Relaxed structures: Ge3Si3N8

A uniaxial stress strained Ge3Si3N8 along [0001]. Positive strain is tensile. Indices refer to the conventional cell of the ordered crystal (R3). On the cubic axes of the simpler crystal in which Si and Ge aren't told apart, [0001] is of the type <111>. The atoms and the rest of the lattice relaxed, so that the only stress is the imposed one.

Ge3Si3N8 (R3), relaxed in HSE06 (VASP):
{"group": "R3", "cell": {"a": 9.342, "c": 5.734}, "sites": [["Ge", "9b", 0.1672, 0.4558, 0.0838], ["N", "3a", 0, 0, 0.4391], ["N", "3a", 0, 0, 0.9403], ["N", "9b", 0.1404, 0.79, 0.8432], ["N", "9b", 0.151, 0.3562, 0.364], ["Si", "9b", 0.1665, 0.7069, 0.5825]]}

Ge3Si3N8 (R3), -3% uniaxial strain along [0001], relaxed in HSE06 (VASP):
{"group": "R3", "cell": {"a": 9.399, "c": 5.561}, "sites": [["Ge", "9b", 0.166, 0.4582, 0.0828], ["N", "3a", 0, 0, 0.4389], ["N", "3a", 0, 0, 0.9406], ["N", "9b", 0.1415, 0.7918, 0.8441], ["N", "9b", 0.1525, 0.3561, 0.3636], ["Si", "9b", 0.1656, 0.7046, 0.583]]}

Ge3Si3N8 (R3), -3% uniaxial strain along [0001], relaxed in PBEsol (GPAW):
{"group": "R3", "cell": {"a": 9.469, "c": 5.604}, "sites": [["Ge", "9b", 0.1657, 0.4578, 0.0823], ["N", "3a", 0, 0, 0.4428], ["N", "3a", 0, 0, 0.9433], ["N", "9b", 0.1419, 0.7932, 0.8424], ["N", "9b", 0.1539, 0.3555, 0.3634], ["Si", "9b", 0.1658, 0.7042, 0.5833]]}

Ge3Si3N8 (R3), -3% uniaxial strain along [0001], relaxed in r2SCAN (VASP):
{"group": "R3", "cell": {"a": 9.42, "c": 5.58}, "sites": [["Ge", "9b", 0.166, 0.4579, 0.0826], ["N", "3a", 0, 0, 0.4392], ["N", "3a", 0, 0, 0.9407], ["N", "9b", 0.141, 0.7915, 0.8436], ["N", "9b", 0.1526, 0.3563, 0.364], ["Si", "9b", 0.1658, 0.7046, 0.5831]]}

Ge3Si3N8 (R3), -1.5% uniaxial strain along [0001], relaxed in HSE06 (VASP):
{"group": "R3", "cell": {"a": 9.371, "c": 5.647}, "sites": [["Ge", "9b", 0.1666, 0.457, 0.0833], ["N", "3a", 0, 0, 0.439], ["N", "3a", 0, 0, 0.9405], ["N", "9b", 0.141, 0.7909, 0.8436], ["N", "9b", 0.1517, 0.3561, 0.3638], ["Si", "9b", 0.1661, 0.7058, 0.5828]]}

Ge3Si3N8 (R3), -1.5% uniaxial strain along [0001], relaxed in PBEsol (GPAW):
{"group": "R3", "cell": {"a": 9.439, "c": 5.69}, "sites": [["Ge", "9b", 0.1665, 0.4565, 0.0828], ["N", "3a", 0, 0, 0.4427], ["N", "3a", 0, 0, 0.9429], ["N", "9b", 0.1412, 0.7922, 0.842], ["N", "9b", 0.1529, 0.3554, 0.3637], ["Si", "9b", 0.1663, 0.7056, 0.583]]}

Ge3Si3N8 (R3), -1.5% uniaxial strain along [0001], relaxed in r2SCAN (VASP):
{"group": "R3", "cell": {"a": 9.392, "c": 5.666}, "sites": [["Ge", "9b", 0.1666, 0.4567, 0.0831], ["N", "3a", 0, 0, 0.4393], ["N", "3a", 0, 0, 0.9406], ["N", "9b", 0.1405, 0.7907, 0.8431], ["N", "9b", 0.152, 0.3564, 0.3642], ["Si", "9b", 0.1662, 0.7058, 0.5829]]}

Ge3Si3N8 (R3), +1.5% uniaxial strain along [0001], relaxed in HSE06 (VASP):
{"group": "R3", "cell": {"a": 9.316, "c": 5.819}, "sites": [["Ge", "9b", 0.1678, 0.4547, 0.0842], ["N", "3a", 0, 0, 0.4393], ["N", "3a", 0, 0, 0.9402], ["N", "9b", 0.1398, 0.789, 0.8429], ["N", "9b", 0.1503, 0.3563, 0.3642], ["Si", "9b", 0.1669, 0.708, 0.5823]]}

Ge3Si3N8 (R3), +1.5% uniaxial strain along [0001], relaxed in r2SCAN (VASP):
{"group": "R3", "cell": {"a": 9.338, "c": 5.839}, "sites": [["Ge", "9b", 0.1678, 0.4544, 0.084], ["N", "3a", 0, 0, 0.4397], ["N", "3a", 0, 0, 0.9402], ["N", "9b", 0.1394, 0.7887, 0.8423], ["N", "9b", 0.1504, 0.3565, 0.3647], ["Si", "9b", 0.1669, 0.708, 0.5823]]}

Ge3Si3N8 (R3), +3% uniaxial strain along [0001], relaxed in HSE06 (VASP):
{"group": "R3", "cell": {"a": 9.29, "c": 5.905}, "sites": [["Ge", "9b", 0.1682, 0.4536, 0.0845], ["N", "3a", 0, 0, 0.4395], ["N", "3a", 0, 0, 0.9399], ["N", "9b", 0.1392, 0.7879, 0.8426], ["N", "9b", 0.1495, 0.3565, 0.3645], ["Si", "9b", 0.1672, 0.709, 0.582]]}

Ge3Si3N8 (R3), +3% uniaxial strain along [0001], relaxed in r2SCAN (VASP):
{"group": "R3", "cell": {"a": 9.312, "c": 5.925}, "sites": [["Ge", "9b", 0.1682, 0.4533, 0.0844], ["N", "3a", 0, 0, 0.4399], ["N", "3a", 0, 0, 0.94], ["N", "9b", 0.1387, 0.7876, 0.842], ["N", "9b", 0.1496, 0.3567, 0.365], ["Si", "9b", 0.1672, 0.709, 0.582]]}

Ge3Si3N8 (R3), +3% uniaxial strain along [0001], other dimensions held, relaxed in HSE06 (VASP):
{"group": "R3", "cell": {"a": 9.343, "c": 5.905}, "sites": [["Ge", "9b", 0.168, 0.4541, 0.0845], ["N", "3a", 0, 0, 0.438], ["N", "3a", 0, 0, 0.9388], ["N", "9b", 0.139, 0.7875, 0.8431], ["N", "9b", 0.1495, 0.3569, 0.3648], ["Si", "9b", 0.167, 0.7086, 0.582]]}

Ge3Si3N8 (R3), +3% uniaxial strain along [0001], other dimensions held, relaxed in PBEsol (GPAW):
{"group": "R3", "cell": {"a": 9.409, "c": 5.95}, "sites": [["Ge", "9b", 0.1681, 0.4534, 0.0841], ["N", "3a", 0, 0, 0.4406], ["N", "3a", 0, 0, 0.9403], ["N", "9b", 0.1387, 0.788, 0.8418], ["N", "9b", 0.1499, 0.3565, 0.365], ["Si", "9b", 0.1673, 0.7087, 0.5822]]}

Ge3Si3N8 (R3), +3% uniaxial strain along [0001], other dimensions held, relaxed in r2SCAN (VASP):
{"group": "R3", "cell": {"a": 9.365, "c": 5.925}, "sites": [["Ge", "9b", 0.168, 0.4538, 0.0843], ["N", "3a", 0, 0, 0.4384], ["N", "3a", 0, 0, 0.9389], ["N", "9b", 0.1385, 0.7872, 0.8425], ["N", "9b", 0.1496, 0.3571, 0.3653], ["Si", "9b", 0.1671, 0.7086, 0.5821]]}
